Crystal record: Cd2Bi2O4BrCl (Pm)

Cd2Bi2O4BrCl was derived from CdBiO2Cl (P21/m) by replacing 50% of the Cl by Br in an ordered pattern.

Method
The geometry is from PBE+D3(BJ) (our DFT code, 420 eV cutoff) under symmetry constraints. Single-point runs followed with the hybrid HSE06@PBE (GPAW). Values from the machine-learned potential MACE-MPA-0+D3(BJ) follow a separate relaxation.

Computing times, on virtual CPUs of a shared Intel Xeon (Granite Rapids) server
Method | k-points | One run
PBE+D3(BJ) (our DFT code) | 4×6×4 | 2.6 min on 1 CPU
r2SCAN+D3(BJ)-ATM (our DFT code) | 4×6×4 | 2.6 min on 4 CPUs
HSE06@PBE (GPAW) | 3×4×2 | not given
MACE-MPA-0+D3(BJ) | n/a | under 1 s on 1 CPU
One run is the wall time to compute the 10-atom cell from scratch, at fixed geometry with those k-points, plus any analysis of its bands, orbitals and charges, which differs between methods.

Spin-orbit coupling is left out of the properties listed below, though the crystal holds Bi. The formation energy's elemental references include the Br2 molecule.

Properties
Property | Method and value
Band gap (eV) | PBE+D3(BJ) gives 2.79, HSE06@PBE gives 3.75
Formation energy (eV/atom) | PBE+D3(BJ) gives −1.238, MACE-MPA-0+D3(BJ) gives −1.389
Volume per atom (Å³) | PBE+D3(BJ) gives 19.70, MACE-MPA-0+D3(BJ) gives 19.62
Bulk modulus (GPa) | PBE+D3(BJ) gives 45, MACE-MPA-0+D3(BJ) gives 50

In PBE+D3(BJ) the gap is indirect.

Stability
At 0 K, PBE+D3(BJ) finds no imaginary vibration at the zone centre.

Structure
data_Cd2Bi2O4BrCl
_symmetry_space_group_name_H-M 'Pm'
_symmetry_Int_Tables_number 6
_cell_length_a 6.258
_cell_length_b 4.2
_cell_length_c 7.618
_cell_angle_alpha 90
_cell_angle_beta 100.28
_cell_angle_gamma 90
loop_
_atom_site_label
_atom_site_fract_x
_atom_site_fract_y
_atom_site_fract_z
O1 0.986 0 0.1439
O2 0.0085 0.5 0.8545
O3 0.0479 0.5 0.4044
O4 0.9566 0 0.5897
Br1 0.537 0 0.8129
Cl1 0.4742 0.5 0.2043
Cd1 0.8392 0.5 0.097
Cd2 0.1468 0 0.9009
Bi1 0.1899 0 0.3996
Bi2 0.814 0.5 0.5928